Crystal record: NiAgAl (Cmcm)

This crystal was derived from NiCuAl (Cmcm) by replacing Cu by Ag.

Method
PBEsol: plane-wave DFT (our DFT code), gave the structure
HSE06: hybrid DFT (our DFT code), relaxed for itself
PET-OMat-S: machine-learned potential, relaxed for itself
r2SCAN: meta-GGA DFT (our DFT code), relaxed for itself

Computing times, on virtual CPUs of a shared AMD EPYC server
Method | k-points | One run
PBEsol (our DFT code) | 11×9×11 | 43 s on 1 CPU
r2SCAN (our DFT code) | 11×9×11 | 39 s on 1 CPU
HSE06 (our DFT code) | 9×7×9 | 40 s on 6 CPUs
PET-OMat-S | n/a | under 1 s on 1 CPU
One run is the wall time to compute the 6-atom cell from scratch, at fixed geometry with those k-points, plus any analysis of its bands, orbitals and charges, which differs between methods.

The cell's proportions changed by 34% as it relaxed. The properties listed below are for a state with no moment on Ni. HSE06 tends to make a metal's bands too wide and its moments too large, so a GGA is often nearer to measurement. The density of states is a broadened average over interpolated bands, and can be 20% or more from the value at the Fermi level itself. A review of the runs doubts the highest phonon at Γ and density of states from r2SCAN (our DFT code), HSE06 (our DFT code) and PET-OMat-S, as this method may have relaxed the cell to another structure than the given one.

Structure
Orthorhombic, Cmcm (No. 63), with a = 2.826 Å, b = 14.153 Å, c = 4.133 Å
Al 4c (0, 0.5862, 1/4)
Ni 4c (0, 0.0546, 3/4)
Ag 4c (0, 0.2878, 1/4)

Properties
Property | PBEsol | HSE06 | PET-OMat-S | r2SCAN
Formation energy (eV/atom) | −0.298 | −0.293 | −0.287 | −0.262
Volume per atom (Å³) | 13.78 | 14.50 | 14.55 | 14.37
Bulk modulus (GPa) | 132 | n/a | n/a | 95
Density of states at E_F (states/eV per atom) | 0.42 | 0.27 | n/a | 0.37
Shear modulus (GPa) | 39 | n/a | n/a | 39
Debye temperature from elasticity (K) | 315 | n/a | n/a | 315
Highest phonon at Γ (cm⁻¹) | 302 | 317 | 318 | 345

It has no band gap in PBEsol. It has none in HSE06 either. mBEEF in the program VASP has no result, as its relaxation didn't settle in 14 steps. The force field EAM has no result, as it relaxes the parent to another structure.

Stability
At 0 K, PBEsol finds no imaginary vibration at the zone centre, though PET-OMat-S finds it unstable against strain.